Relaxed structures from a DFT study of Sb on Mo's site in MoS2 (R3m)

They can include metastable forms and reference structures, such as a clean host or a free molecule. Learned potentials proposed many of the starting structures, and made any amorphous part.

A periodic cell (Mo15S32Sb, charge -3), relaxed in HSE06:
48
Lattice="6.3508 -3.6667 -6.1949 0 7.3333 -6.1949 6.3508 3.6667 6.1949" pbc="T T T"
S 6.365 -1.638 -7.798
S 6.365 3.682 -7.756
S 1.78 6.325 -7.809
S 10.951 6.326 -7.808
S 4.785 0.965 -7.749
S 7.945 0.966 -7.749
S 3.228 3.661 -7.744
S 9.502 3.662 -7.743
S 4.811 6.413 -7.739
S 7.92 6.412 -7.739
Mo 4.747 -0.827 -6.197
Mo 7.984 -0.827 -6.196
Mo 3.214 1.854 -6.201
Mo 6.365 1.869 -6.201
Mo 9.517 1.854 -6.201
Mo 1.659 4.524 -6.195
Mo 11.072 4.524 -6.194
Mo 4.802 4.581 -6.198
Mo 7.929 4.581 -6.197
Sb 0.016 7.301 -6.18
Mo 3.28 7.329 -6.193
Mo 6.366 7.325 -6.196
Mo 9.451 7.329 -6.193
S 6.366 -1.613 -4.583
S 4.785 0.97 -4.649
S 7.946 0.971 -4.65
S 3.232 3.653 -4.65
S 6.365 3.679 -4.645
S 9.498 3.654 -4.649
S 1.797 6.312 -4.564
S 10.936 6.313 -4.564
S 4.817 6.41 -4.649
S 7.915 6.41 -4.649
S 3.184 1.838 -1.52
S 6.365 1.837 -1.529
S 9.546 1.838 -1.52
S 4.773 4.595 -1.534
S 7.957 4.595 -1.534
S 6.365 7.351 -1.519
Mo 4.777 2.762 -0.002
Mo 7.954 2.762 -0.002
Mo 6.366 5.503 -0.001
S 3.182 1.84 1.513
S 6.365 1.839 1.528
S 9.548 1.84 1.513
S 4.771 4.596 1.53
S 7.96 4.596 1.53
S 6.366 7.35 1.515

A periodic cell (Mo15S32Sb, charge +1, net moment 2 μB), relaxed in DD-RSH-CAM:
48
Lattice="6.3508 -3.6667 -6.1949 0 7.3333 -6.1949 6.3508 3.6667 6.1949" pbc="T T T"
S 6.354 -1.628 -7.751
S 4.762 0.987 -7.757
S 7.946 0.988 -7.757
S 3.214 3.638 -7.756
S 9.494 3.638 -7.756
S 4.807 6.404 -7.757
S 7.901 6.404 -7.757
S 6.354 3.681 -7.731
S 1.694 6.324 -7.74
S 11.015 6.325 -7.74
Mo 4.73 -0.785 -6.199
Mo 7.978 -0.785 -6.199
Mo 3.192 1.845 -6.196
Mo 9.517 1.845 -6.196
Mo 6.355 1.855 -6.197
Mo 4.77 4.586 -6.197
Mo 7.94 4.586 -6.197
Mo 3.289 7.298 -6.198
Mo 9.42 7.298 -6.199
S 6.354 -1.629 -4.65
S 6.355 3.682 -4.661
S 1.692 6.325 -4.661
S 11.017 6.325 -4.662
S 4.763 0.986 -4.635
S 7.947 0.986 -4.636
S 3.214 3.639 -4.637
S 9.495 3.639 -4.638
S 4.806 6.403 -4.635
S 7.903 6.403 -4.636
S 3.172 1.838 -1.522
S 6.354 1.837 -1.541
S 9.535 1.838 -1.523
S 4.764 4.574 -1.535
S 7.944 4.574 -1.535
S 6.354 7.297 -1.531
Sb 0.004 0.015 -0.009
Mo 6.354 -0.001 -0.001
Mo 4.775 2.747 -0.001
Mo 7.934 2.747 -0.001
Mo 6.354 5.481 0
Mo 4.72 8.147 -0.005
Mo 7.989 8.147 -0.004
S 3.171 1.837 1.518
S 6.355 1.835 1.54
S 9.537 1.837 1.517
S 4.763 4.573 1.536
S 7.946 4.573 1.537
S 6.354 7.302 1.523

A periodic cell (Mo15S32Sb, net moment 1 μB), relaxed in DD-RSH-CAM:
48
Lattice="6.3508 -3.6667 -6.1949 0 7.3333 -6.1949 6.3508 3.6667 6.1949" pbc="T T T"
S 6.353 -1.636 -7.753
S 4.765 0.982 -7.763
S 7.943 0.972 -7.762
S 3.225 3.636 -7.767
S 9.475 3.631 -7.767
S 6.351 3.681 -7.739
S 1.688 6.317 -7.744
S 11.008 6.312 -7.74
Mo 4.735 -0.796 -6.206
Mo 3.2 1.846 -6.204
Mo 9.504 1.845 -6.203
Mo 6.355 1.854 -6.205
Mo 1.664 4.486 -6.207
Mo 11.039 4.477 -6.207
Mo 4.767 4.585 -6.205
Mo 7.936 4.584 -6.204
Mo 6.357 7.316 -6.203
Mo 9.409 7.308 -6.207
S 6.352 -1.639 -4.664
S 6.351 3.682 -4.669
S 1.684 6.319 -4.673
S 11.009 6.312 -4.678
S 4.793 6.411 -4.653
S 4.766 0.982 -4.645
S 7.942 0.972 -4.644
S 3.225 3.636 -4.642
S 9.477 3.633 -4.641
S 7.902 6.402 -4.64
S 4.794 -0.921 -1.559
S 7.899 -0.931 -1.572
S 3.19 1.84 -1.538
S 6.355 1.835 -1.534
S 9.533 1.832 -1.531
S 4.761 4.585 -1.538
S 7.946 4.581 -1.539
S 6.351 7.315 -1.529
Sb 0.014 0.035 -0.018
Mo 3.271 0.006 -0.01
Mo 4.767 2.755 -0.007
Mo 7.946 2.75 -0.008
Mo 1.643 2.852 -0.01
Mo 6.356 5.488 -0.006
S 3.189 1.838 1.522
S 6.356 1.833 1.52
S 9.536 1.83 1.51
S 4.76 4.584 1.527
S 7.949 4.58 1.526
S 6.351 7.321 1.506

A periodic cell (Mo15S32Sb, charge -1), relaxed in DD-RSH-CAM:
48
Lattice="6.3508 -3.6667 -6.1949 0 7.3333 -6.1949 6.3508 3.6667 6.1949" pbc="T T T"
S 4.761 0.95 -7.755
S 7.937 0.95 -7.755
S 3.22 3.621 -7.753
S 9.479 3.622 -7.754
S 6.349 -1.689 -7.736
S 6.349 3.654 -7.735
S 1.707 6.313 -7.728
S 10.993 6.315 -7.729
S 4.801 6.389 -7.746
S 7.898 6.389 -7.746
Mo 3.201 1.829 -6.195
Mo 6.35 1.829 -6.197
Mo 9.499 1.829 -6.194
Mo 1.653 4.47 -6.196
Mo 11.046 4.471 -6.197
Mo 4.774 4.562 -6.196
Mo 7.926 4.562 -6.197
Mo 3.278 7.308 -6.194
Mo 6.35 7.295 -6.194
Mo 9.421 7.308 -6.195
S 6.349 -1.69 -4.661
S 6.35 3.654 -4.659
S 1.705 6.315 -4.665
S 10.995 6.316 -4.667
S 4.765 0.95 -4.635
S 7.935 0.95 -4.635
S 3.222 3.622 -4.636
S 9.478 3.623 -4.637
S 4.801 6.387 -4.642
S 7.899 6.387 -4.643
S 3.186 1.821 -1.519
S 6.349 1.816 -1.524
S 9.512 1.821 -1.52
S 4.757 4.568 -1.528
S 7.942 4.569 -1.528
S 6.349 7.301 -1.52
Mo 4.765 2.738 0.004
Mo 7.934 2.738 0.003
Mo 1.637 2.834 0
Mo 11.063 2.835 -0.001
Mo 6.349 5.473 0.004
Sb 6.352 10.995 -0.006
S 3.182 1.819 1.523
S 6.35 1.813 1.532
S 9.516 1.819 1.521
S 4.754 4.569 1.537
S 7.945 4.569 1.536
S 6.349 7.306 1.518

A periodic cell (Mo15S32Sb, charge -2, net moment 1 μB), relaxed in DD-RSH-CAM:
48
Lattice="6.3508 -3.6667 -6.1949 0 7.3333 -6.1949 6.3508 3.6667 6.1949" pbc="T T T"
S 6.349 -1.672 -7.769
S 4.765 0.946 -7.751
S 7.934 0.947 -7.751
S 1.738 6.306 -7.768
S 10.961 6.307 -7.768
S 3.216 3.628 -7.748
S 9.482 3.629 -7.748
S 6.349 3.655 -7.743
S 4.8 6.388 -7.742
S 7.9 6.388 -7.742
Mo 4.722 -0.841 -6.196
Mo 7.977 -0.841 -6.196
Mo 3.199 1.829 -6.197
Mo 6.35 1.837 -6.198
Mo 9.5 1.829 -6.197
Mo 1.649 4.484 -6.195
Mo 11.05 4.484 -6.195
Mo 4.78 4.559 -6.196
Mo 7.92 4.559 -6.196
Mo 3.273 7.304 -6.193
Mo 6.35 7.297 -6.194
Mo 9.426 7.304 -6.194
S 6.35 3.654 -4.651
S 6.35 -1.663 -4.621
S 4.767 0.948 -4.641
S 7.933 0.948 -4.642
S 3.219 3.625 -4.642
S 9.481 3.625 -4.642
S 1.743 6.302 -4.616
S 10.957 6.303 -4.616
S 4.801 6.386 -4.645
S 7.898 6.386 -4.644
S 3.177 1.817 -1.518
S 6.349 1.814 -1.526
S 9.521 1.816 -1.518
S 4.757 4.569 -1.53
S 7.941 4.569 -1.53
S 6.349 7.313 -1.519
Mo 4.763 2.737 0.002
Mo 7.936 2.737 0.001
Mo 6.35 5.475 0.002
Sb 6.351 10.973 0.002
S 3.174 1.816 1.517
S 6.35 1.814 1.53
S 9.525 1.816 1.516
S 4.755 4.57 1.534
S 7.944 4.569 1.534
S 6.349 7.316 1.516

A periodic cell (Mo15S32Sb, charge -3), relaxed in DD-RSH-CAM:
48
Lattice="6.3508 -3.6667 -6.1949 0 7.3333 -6.1949 6.3508 3.6667 6.1949" pbc="T T T"
S 6.365 -1.637 -7.798
S 6.365 3.682 -7.756
S 1.781 6.324 -7.809
S 10.95 6.325 -7.808
S 4.786 0.966 -7.749
S 7.944 0.967 -7.749
S 3.229 3.661 -7.744
S 9.501 3.662 -7.743
S 4.812 6.412 -7.739
S 7.919 6.411 -7.739
Mo 4.748 -0.825 -6.197
Mo 7.983 -0.825 -6.196
Mo 3.215 1.854 -6.201
Mo 6.365 1.87 -6.201
Mo 9.516 1.855 -6.201
Mo 1.661 4.524 -6.195
Mo 11.07 4.524 -6.194
Mo 4.803 4.58 -6.197
Mo 7.928 4.58 -6.197
Sb 0.016 7.3 -6.18
Mo 3.281 7.326 -6.193
Mo 6.366 7.324 -6.196
Mo 9.45 7.326 -6.193
S 6.366 -1.611 -4.583
S 4.786 0.972 -4.649
S 7.945 0.972 -4.649
S 3.233 3.653 -4.65
S 6.365 3.679 -4.644
S 9.498 3.654 -4.649
S 1.798 6.311 -4.563
S 10.935 6.313 -4.564
S 4.817 6.409 -4.649
S 7.914 6.41 -4.648
S 3.183 1.837 -1.518
S 6.365 1.836 -1.528
S 9.547 1.837 -1.518
S 4.772 4.595 -1.534
S 7.958 4.595 -1.534
S 6.365 7.352 -1.519
Mo 4.777 2.762 -0.002
Mo 7.953 2.762 -0.002
Mo 6.366 5.503 -0.002
S 3.182 1.839 1.512
S 6.365 1.839 1.527
S 9.549 1.839 1.511
S 4.771 4.596 1.529
S 7.96 4.596 1.53
S 6.366 7.351 1.514
